Relaxed structures: ScHf2Nb

Biaxial strain was applied to ScHf2Nb in the (001) plane. Positive strain is tensile. Indices refer to the conventional cell of the ordered crystal (Pmm2). On the hexagonal axes of the simpler crystal in which Sc and Nb aren't told apart, (001) is of the type {10-10}. The atoms and the rest of the lattice relaxed, so that the only stress is the imposed one.

ScHf2Nb (Pmm2), relaxed in PBE (VASP):
{"group": "Pmm2", "cell": {"a": 3.118, "b": 4.988, "c": 5.544}, "sites": [["Hf", "1b", 0, 0.5, 0.665], ["Hf", "1d", 0.5, 0.5, 0.185], ["Nb", "1c", 0.5, 0, 0.4907], ["Sc", "1a", 0, 0, 0.9927]]}

ScHf2Nb (Pmm2), -1.5% biaxial strain in the (001) plane, relaxed in PBE (VASP):
{"group": "Pmm2", "cell": {"a": 3.071, "b": 4.914, "c": 5.627}, "sites": [["Hf", "1b", 0, 0.5, 0.6684], ["Hf", "1d", 0.5, 0.5, 0.1907], ["Nb", "1c", 0.5, 0, 0.4868], ["Sc", "1a", 0, 0, 0.9876]]}

ScHf2Nb (Pmm2), -0.75% biaxial strain in the (001) plane, relaxed in PBE (VASP):
{"group": "Pmm2", "cell": {"a": 3.094, "b": 4.951, "c": 5.585}, "sites": [["Hf", "1b", 0, 0.5, 0.6667], ["Hf", "1d", 0.5, 0.5, 0.1879], ["Nb", "1c", 0.5, 0, 0.4886], ["Sc", "1a", 0, 0, 0.9901]]}

ScHf2Nb (Pmm2), +0.75% biaxial strain in the (001) plane, relaxed in PBE (VASP):
{"group": "Pmm2", "cell": {"a": 3.141, "b": 5.026, "c": 5.505}, "sites": [["Hf", "1b", 0, 0.5, 0.6632], ["Hf", "1d", 0.5, 0.5, 0.1822], ["Nb", "1c", 0.5, 0, 0.4928], ["Sc", "1a", 0, 0, 0.9952]]}

ScHf2Nb (Pmm2), +1.5% biaxial strain in the (001) plane, relaxed in PBE (VASP):
{"group": "Pmm2", "cell": {"a": 3.165, "b": 5.063, "c": 5.47}, "sites": [["Hf", "1b", 0, 0.5, 0.6613], ["Hf", "1d", 0.5, 0.5, 0.1796], ["Nb", "1c", 0.5, 0, 0.4949], ["Sc", "1a", 0, 0, 0.9975]]}

ScHf2Nb (Pmm2), +1.5% biaxial strain in the (001) plane, other dimensions held, relaxed in PBE (VASP):
{"group": "Pmm2", "cell": {"a": 3.165, "b": 5.063, "c": 5.544}, "sites": [["Hf", "1b", 0, 0.5, 0.6625], ["Hf", "1d", 0.5, 0.5, 0.1827], ["Nb", "1c", 0.5, 0, 0.4928], ["Sc", "1a", 0, 0, 0.9953]]}
